Relaxed structures: Cs4Sn3PbSb4

Biaxial strain was applied to Cs4Sn3PbSb4 in the (10-10) plane. Positive strain is tensile. The atoms and the rest of the lattice relaxed, so that the only stress is the imposed one.

Cs4Sn3PbSb4 (P3m1), -0.8% biaxial strain in the (10-10) plane, relaxed in HSE06:
{"group": "Cm", "cell": {"a": 15.82, "b": 9.005, "c": 7.008, "beta": 90.46}, "sites": [["Cs", "2a", 0.0002, 0, 0.0071], ["Cs", "2a", 0.4984, 0, 0.9954], ["Cs", "4b", 0.2509, 0.2473, 0.995], ["Pb", "2a", 0.1666, 0.5, 0.4099], ["Sb", "2a", 0.3334, 0, 0.607], ["Sb", "2a", 0.3357, 0.5, 0.6111], ["Sb", "4b", 0.0821, 0.2466, 0.6107], ["Sn", "2a", 0.1662, 0, 0.4167], ["Sn", "4b", 0.4167, 0.2507, 0.4166]]}

Cs4Sn3PbSb4 (P3m1), -0.8% biaxial strain in the (10-10) plane, relaxed in PBEsol:
{"group": "Cm", "cell": {"a": 15.827, "b": 8.999, "c": 6.726, "beta": 90.52}, "sites": [["Cs", "2a", 0.0001, 0, 0.0082], ["Cs", "2a", 0.4983, 0, 0.9983], ["Cs", "4b", 0.2511, 0.2473, 0.9984], ["Pb", "2a", 0.1665, 0.5, 0.4051], ["Sb", "2a", 0.3333, 0, 0.6082], ["Sb", "2a", 0.3356, 0.5, 0.6127], ["Sb", "4b", 0.0822, 0.2467, 0.6128], ["Sn", "2a", 0.166, 0, 0.4122], ["Sn", "4b", 0.4168, 0.2507, 0.4122]]}

Cs4Sn3PbSb4 (P3m1), -0.8% biaxial strain in the (10-10) plane, relaxed in r2SCAN:
{"group": "Cm", "cell": {"a": 15.947, "b": 9.069, "c": 6.929, "beta": 90.5}, "sites": [["Cs", "2a", 0.0001, 0, 0.0077], ["Cs", "2a", 0.4983, 0, 0.9983], ["Cs", "4b", 0.251, 0.2474, 0.9983], ["Pb", "2a", 0.1665, 0.5, 0.4073], ["Sb", "2a", 0.3333, 0, 0.6061], ["Sb", "2a", 0.3356, 0.5, 0.6099], ["Sb", "4b", 0.0822, 0.2468, 0.6099], ["Sn", "2a", 0.166, 0, 0.4153], ["Sn", "4b", 0.4168, 0.2508, 0.4153]]}

Cs4Sn3PbSb4 (P3m1), -1.6% biaxial strain in the (10-10) plane, relaxed in HSE06:
{"group": "Cm", "cell": {"a": 15.923, "b": 8.933, "c": 6.949, "beta": 90.93}, "sites": [["Cs", "2a", 0.0003, 0, 0.0066], ["Cs", "2a", 0.4983, 0, 0.9965], ["Cs", "4b", 0.2511, 0.2475, 0.9962], ["Pb", "2a", 0.1664, 0.5, 0.4086], ["Sb", "2a", 0.3333, 0, 0.6071], ["Sb", "2a", 0.3357, 0.5, 0.611], ["Sb", "4b", 0.0822, 0.2468, 0.6111], ["Sn", "2a", 0.1659, 0, 0.4158], ["Sn", "4b", 0.4166, 0.2507, 0.4157]]}

Cs4Sn3PbSb4 (P3m1), -1.6% biaxial strain in the (10-10) plane, relaxed in PBEsol:
{"group": "Cm", "cell": {"a": 15.947, "b": 8.926, "c": 6.67, "beta": 91.04}, "sites": [["Cs", "2a", 0.0003, 0, 0.0085], ["Cs", "2a", 0.4983, 0, 0.9992], ["Cs", "4b", 0.2513, 0.2472, 0.9992], ["Pb", "2a", 0.1664, 0.5, 0.4041], ["Sb", "2a", 0.3332, 0, 0.608], ["Sb", "2a", 0.3355, 0.5, 0.6128], ["Sb", "4b", 0.0823, 0.2469, 0.6131], ["Sn", "2a", 0.1658, 0, 0.4114], ["Sn", "4b", 0.4167, 0.2508, 0.4115]]}

Cs4Sn3PbSb4 (P3m1), -1.6% biaxial strain in the (10-10) plane, relaxed in r2SCAN:
{"group": "Cm", "cell": {"a": 16.063, "b": 8.996, "c": 6.871, "beta": 91.0}, "sites": [["Cs", "2a", 0.0003, 0, 0.0081], ["Cs", "2a", 0.4984, 0, 0.9991], ["Cs", "4b", 0.2512, 0.2473, 0.9991], ["Pb", "2a", 0.1663, 0.5, 0.4063], ["Sb", "2a", 0.3333, 0, 0.6061], ["Sb", "2a", 0.3356, 0.5, 0.61], ["Sb", "4b", 0.0823, 0.2469, 0.6102], ["Sn", "2a", 0.1658, 0, 0.4146], ["Sn", "4b", 0.4166, 0.2508, 0.4145]]}

Cs4Sn3PbSb4 (P3m1), -2.4% biaxial strain in the (10-10) plane, relaxed in HSE06:
{"group": "Cm", "cell": {"a": 16.029, "b": 8.86, "c": 6.893, "beta": 91.4}, "sites": [["Cs", "2a", 0.0005, 0, 0.007], ["Cs", "2a", 0.4983, 0, 0.9973], ["Cs", "4b", 0.2513, 0.2474, 0.9971], ["Pb", "2a", 0.1663, 0.5, 0.4074], ["Sb", "2a", 0.3333, 0, 0.6071], ["Sb", "2a", 0.3357, 0.5, 0.6113], ["Sb", "4b", 0.0823, 0.247, 0.6113], ["Sn", "2a", 0.1657, 0, 0.4149], ["Sn", "4b", 0.4165, 0.2507, 0.4149]]}

Cs4Sn3PbSb4 (P3m1), -2.4% biaxial strain in the (10-10) plane, relaxed in PBEsol:
{"group": "Cm", "cell": {"a": 16.07, "b": 8.853, "c": 6.616, "beta": 91.55}, "sites": [["Cs", "2a", 0.0004, 0, 0.0089], ["Cs", "2a", 0.4983, 0, 0.9998], ["Cs", "4b", 0.2515, 0.2471, 0], ["Pb", "2a", 0.1662, 0.5, 0.4031], ["Sb", "2a", 0.3332, 0, 0.6079], ["Sb", "2a", 0.3355, 0.5, 0.613], ["Sb", "4b", 0.0823, 0.247, 0.6134], ["Sn", "2a", 0.1656, 0, 0.4107], ["Sn", "4b", 0.4167, 0.2508, 0.4108]]}

Cs4Sn3PbSb4 (P3m1), -2.4% biaxial strain in the (10-10) plane, relaxed in r2SCAN:
{"group": "Cm", "cell": {"a": 16.183, "b": 8.923, "c": 6.816, "beta": 91.49}, "sites": [["Cs", "2a", 0.0004, 0, 0.0084], ["Cs", "2a", 0.4984, 0, 0.9998], ["Cs", "4b", 0.2514, 0.2472, 0.9999], ["Pb", "2a", 0.1662, 0.5, 0.4052], ["Sb", "2a", 0.3333, 0, 0.606], ["Sb", "2a", 0.3356, 0.5, 0.6101], ["Sb", "4b", 0.0823, 0.2471, 0.6104], ["Sn", "2a", 0.1655, 0, 0.4138], ["Sn", "4b", 0.4165, 0.2508, 0.4138]]}

Cs4Sn3PbSb4 (P3m1), -2.4% biaxial strain in the (10-10) plane, other dimensions held, relaxed in HSE06:
{"group": "Cm", "cell": {"a": 15.724, "b": 8.86, "c": 6.895, "beta": 90.0}, "sites": [["Cs", "2a", 0.0001, 0.5, 0.9927], ["Cs", "2a", 0.4977, 0.5, 0.0026], ["Cs", "4b", 0.2508, 0.2527, 0.0025], ["Pb", "2a", 0.1671, 0, 0.5938], ["Sb", "2a", 0.333, 0.5, 0.3925], ["Sb", "2a", 0.3352, 0, 0.3879], ["Sb", "4b", 0.0821, 0.2529, 0.3881], ["Sn", "2a", 0.1665, 0.5, 0.586], ["Sn", "4b", 0.4173, 0.2492, 0.5858]]}

Cs4Sn3PbSb4 (P3m1), -2.4% biaxial strain in the (10-10) plane, other dimensions held, relaxed in PBEsol:
{"group": "Cm", "cell": {"a": 15.712, "b": 8.853, "c": 6.617, "beta": 90.0}, "sites": [["Cs", "2a", 0.0002, 0.5, 0.9913], ["Cs", "2a", 0.4977, 0.5, 0.9998], ["Cs", "4b", 0.251, 0.2531, 0.9997], ["Pb", "2a", 0.1672, 0, 0.5986], ["Sb", "2a", 0.3329, 0.5, 0.3913], ["Sb", "2a", 0.3351, 0, 0.3855], ["Sb", "4b", 0.082, 0.2527, 0.3858], ["Sn", "2a", 0.1662, 0.5, 0.5904], ["Sn", "4b", 0.4173, 0.249, 0.5902]]}

Cs4Sn3PbSb4 (P3m1), -2.4% biaxial strain in the (10-10) plane, other dimensions held, relaxed in r2SCAN:
{"group": "Cm", "cell": {"a": 15.835, "b": 8.923, "c": 6.817, "beta": 90.0}, "sites": [["Cs", "2a", 0.0002, 0.5, 0.9915], ["Cs", "2a", 0.4979, 0.5, 0], ["Cs", "4b", 0.2509, 0.2528, 0.9999], ["Pb", "2a", 0.1671, 0, 0.5962], ["Sb", "2a", 0.333, 0.5, 0.3932], ["Sb", "2a", 0.3351, 0, 0.3887], ["Sb", "4b", 0.0821, 0.2528, 0.3889], ["Sn", "2a", 0.1663, 0.5, 0.5871], ["Sn", "4b", 0.4172, 0.2492, 0.5871]]}
